Relaxed structures: WMoS4

Sheets with different numbers of (010) layers were taken from layered WMoS4, stacked as in the bulk. Indices refer to the conventional cell of the ordered crystal (Cmm2). Each sheet stands free in vacuum, and its atoms and in-plane lattice relaxed.

WMoS4 (Cmm2), relaxed in rVV10:
{"group": "Cmm2", "cell": {"a": 3.223, "b": 12.575, "c": 5.562}, "sites": [["Mo", "2b", 0, 0.5, 0.5024], ["S", "4e", 0, 0.1257, 0.6681], ["S", "4e", 0, 0.3745, 0.1672], ["W", "2a", 0, 0, 0]]}

WMoS4 (Cmm2), relaxed in r2SCAN+rVV10:
{"group": "Cmm2", "cell": {"a": 3.179, "b": 12.643, "c": 5.488}, "sites": [["Mo", "2b", 0, 0.5, 0.5023], ["S", "4e", 0, 0.1233, 0.6682], ["S", "4e", 0, 0.3769, 0.1671], ["W", "2a", 0, 0, 0.0001]]}

A sheet of WMoS4 (Cmm2), 1 layer, relaxed in r2SCAN+D3(BJ):
6
Lattice="5.495 0 0 0 3.172 0 0 0 16.1603" pbc="T T F"
S 3.672 0 6.522
S 0.919 1.586 6.524
W -0.001 0 8.08
Mo 2.759 1.586 8.08
S 3.672 0 9.639
S 0.919 1.586 9.636

A sheet of WMoS4 (Cmm2), 1 layer, relaxed in rVV10:
6
Lattice="5.5666 0 0 0 3.2133 0 0 0 16.1603" pbc="T T F"
S 3.72 0 6.499
S 0.931 1.607 6.501
W 5.566 0 8.08
Mo 2.795 1.607 8.08
S 3.72 0 9.661
S 0.931 1.607 9.659

A sheet of WMoS4 (Cmm2), 2 layers, relaxed in r2SCAN+D3(BJ):
12
Lattice="5.4891 0 0 0 3.1741 0 0 0 22.448" pbc="T T F"
S 3.668 0 6.519
S 0.918 1.587 6.521
W 0 0 8.077
Mo 2.757 1.587 8.077
S 3.668 0 9.635
S 0.918 1.587 9.632
S 0.918 0 12.816
S 3.668 1.587 12.813
Mo 2.757 0 14.371
W 0 1.587 14.371
S 0.918 0 15.927
S 3.668 1.587 15.929

A sheet of WMoS4 (Cmm2), 2 layers, relaxed in rVV10:
12
Lattice="5.5642 0 0 0 3.218 0 0 0 22.448" pbc="T T F"
S 3.718 0 6.49
S 0.93 1.609 6.492
W 0 0 8.071
Mo 2.795 1.609 8.071
S 0.931 1.609 9.649
S 3.718 0 9.652
S 0.931 0 12.799
S 3.718 1.609 12.796
Mo 2.795 0 14.377
W 0 1.609 14.377
S 0.93 0 15.956
S 3.718 1.609 15.958

A sheet of WMoS4 (Cmm2), 3 layers, relaxed in r2SCAN+D3(BJ):
18
Lattice="5.4865 0 0 0 3.1743 0 0 0 28.7356" pbc="T T F"
S 3.687 0 6.517
S 0.938 1.587 6.52
W 0.021 0 8.076
Mo 2.776 1.587 8.076
S 3.688 0 9.634
S 0.939 1.587 9.631
S 0.875 0 12.813
S 3.624 1.587 12.811
Mo 2.714 0 14.368
W 5.445 1.587 14.368
S 0.875 0 15.922
S 3.624 1.587 15.925
S 3.688 0 19.102
S 0.939 1.587 19.105
W 0.021 0 20.66
Mo 2.776 1.587 20.66
S 3.687 0 22.218
S 0.938 1.587 22.216

A sheet of WMoS4 (Cmm2), 3 layers, relaxed in rVV10:
18
Lattice="5.5633 0 0 0 3.2196 0 0 0 28.7356" pbc="T T F"
S 3.728 0 6.486
S 0.941 1.61 6.487
W 0.011 0 8.066
Mo 2.805 1.61 8.066
S 3.728 0 9.647
S 0.941 1.61 9.644
S 0.908 0 12.79
S 3.695 1.61 12.787
Mo 2.773 0 14.368
W 5.541 1.61 14.368
S 0.908 0 15.946
S 3.695 1.61 15.948
S 3.728 0 19.089
S 0.941 1.61 19.091
W 0.011 0 20.669
Mo 2.805 1.61 20.669
S 3.728 0 22.25
S 0.941 1.61 22.248

A sheet of WMoS4 (Cmm2), 4 layers, relaxed in r2SCAN+D3(BJ):
24
Lattice="5.4857 0 0 0 3.1753 0 0 0 35.0233" pbc="T T F"
S 3.672 0 6.533
S 0.924 1.588 6.535
W 0.007 0 8.091
Mo 2.762 1.588 8.091
S 3.673 0 9.649
S 0.924 1.588 9.646
S 0.91 0 12.819
S 3.659 1.588 12.817
Mo 2.749 0 14.374
W 5.479 1.588 14.374
S 0.91 0 15.928
S 3.659 1.588 15.931
S 3.659 0 19.093
S 0.91 1.588 19.095
W 5.479 0 20.65
Mo 2.749 1.588 20.65
S 3.659 0 22.207
S 0.91 1.588 22.204
S 0.924 0 25.377
S 3.673 1.588 25.375
Mo 2.762 0 26.932
W 0.007 1.588 26.932
S 0.924 0 28.488
S 3.672 1.588 28.49

A sheet of WMoS4 (Cmm2), 4 layers, relaxed in rVV10:
24
Lattice="5.5626 0 0 0 3.2208 0 0 0 35.0233" pbc="T T F"
S 3.721 0 6.524
S 0.935 1.61 6.526
W 0.005 0 8.105
Mo 2.799 1.61 8.105
S 3.722 0 9.685
S 0.935 1.61 9.683
S 0.925 0 12.803
S 3.712 1.61 12.8
Mo 2.789 0 14.38
W 5.558 1.61 14.38
S 0.925 0 15.958
S 3.712 1.61 15.961
S 3.712 0 19.063
S 0.925 1.61 19.065
W 5.558 0 20.643
Mo 2.789 1.61 20.643
S 3.712 0 22.223
S 0.925 1.61 22.22
S 0.935 0 25.341
S 3.722 1.61 25.338
Mo 2.799 0 26.918
W 0.005 1.61 26.919
S 0.935 0 28.497
S 3.721 1.61 28.499

A sheet of WMoS4 (Cmm2), 4 layers, relaxed in r2SCAN+rVV10:
24
Lattice="5.4897 0 0 0 3.1768 0 0 0 35.0233" pbc="T T F"
S 3.684 0 6.456
S 0.933 1.588 6.458
W 0.015 0 8.015
Mo 2.772 1.588 8.015
S 3.684 0 9.574
S 0.933 1.588 9.572
S 0.902 0 12.792
S 3.653 1.588 12.789
Mo 2.742 0 14.348
W 5.474 1.588 14.348
S 0.902 0 15.905
S 3.653 1.588 15.908
S 3.653 0 19.115
S 0.902 1.588 19.118
W 5.474 0 20.675
Mo 2.742 1.588 20.675
S 3.653 0 22.234
S 0.902 1.588 22.232
S 3.684 1.588 25.449
S 0.933 0 25.452
Mo 2.772 0 27.008
W 0.015 1.588 27.008
S 0.933 0 28.565
S 3.684 1.588 28.568
